PrVP (Pnma)

The starting structure is that of HfCoGe (Pnma), with Hf replaced by Pr, Co replaced by V, and Ge replaced by P.

VASP relaxed the atoms and the lattice in PBE, with PBE PAW potentials (P, V_pv, Pr_3), a 520 eV cutoff, Gaussian smearing of 0.1 eV and 4×7×3 k-points along the computed cell's own vectors. The spins are collinear and spin–orbit coupling is left out, so no moment has an orbital part. An atom's moment is the part within a sphere round it, so the atoms' moments needn't add up to the cell's.

Computing times, on virtual CPUs of a shared server
Method | k-points | Work | Runs | Total CPU time
PBE (VASP) | 4×7×3 | 1 cell of 12 atoms, relaxed | 6 | 4.8 h
A total includes any relaxation, mostly from another method's geometry, and further runs for band edges, spin states, other properties or references, whose cells and meshes can differ.

A machine-learned potential finds that the relaxed structure, once disturbed, distorts and gains about 10 meV per atom or more. The atoms moved far, or the cell changed much in shape, as it relaxed. So its bonds may not be those of the starting structure. The 4f electrons of Pr are frozen in the core, as in Pr³⁺, so no computed moment includes theirs. By Hund's rules the free ion has 3.2 μB, from spin and orbit together, and a crystal's field can lower that. The PBE formation energy is against the pure elements, each relaxed by the same method, and has no fitted corrections. In a test on known compounds, such values lay typically 0.05 eV per atom from measured enthalpies, and over 0.18 in one case of ten. It doesn't show whether the crystal is stable against other compounds.

The crystal is orthorhombic (Pnma). Its 12-atom cell in fractional coordinates:
a, b, c = 7.119, 3.796, 8.764 Å; α, β, γ = 90°, 90°, 90°
P 0.2797 0.25 0.6195
P 0.7797 0.25 0.8805
P 0.7203 0.75 0.3805
P 0.2203 0.75 0.1195
V 0.612 0.25 0.5416
V 0.112 0.25 0.9584
V 0.388 0.75 0.4584
V 0.888 0.75 0.0416
Pr 0.5396 0.25 0.169
Pr 0.0396 0.25 0.331
Pr 0.4604 0.75 0.831
Pr 0.9604 0.75 0.669

Spin moments in μB, without the 4f electrons of Pr, in the same order of atoms:
PBE: 0.00 0.00 0.00 0.00 0.00 0.00 0.00 0.00 0.00 0.00 0.00 0.00

Net spin moment of the 12-atom cell, without the 4f electrons of Pr: PBE gives 0.00 μB
Formation energy: PBE gives −0.773 eV/atom
Volume: PBE gives 19.73 Å³ per atom

In PBE the state given has no atom with a moment of 0.1 μB or more, and no gap or one of under 0.1 eV. Its spins started with sizes of 2.5 μB on V. The crystal was first relaxed from a start with parallel spins, and two other patterns of signs were then tried at that geometry. Both ended with much the same moments as the first. An order that wasn't tried may lie lower. The relaxation kept the symmetry of the atoms and their starting spins. Any distortions of under 0.02 Å were then averaged out.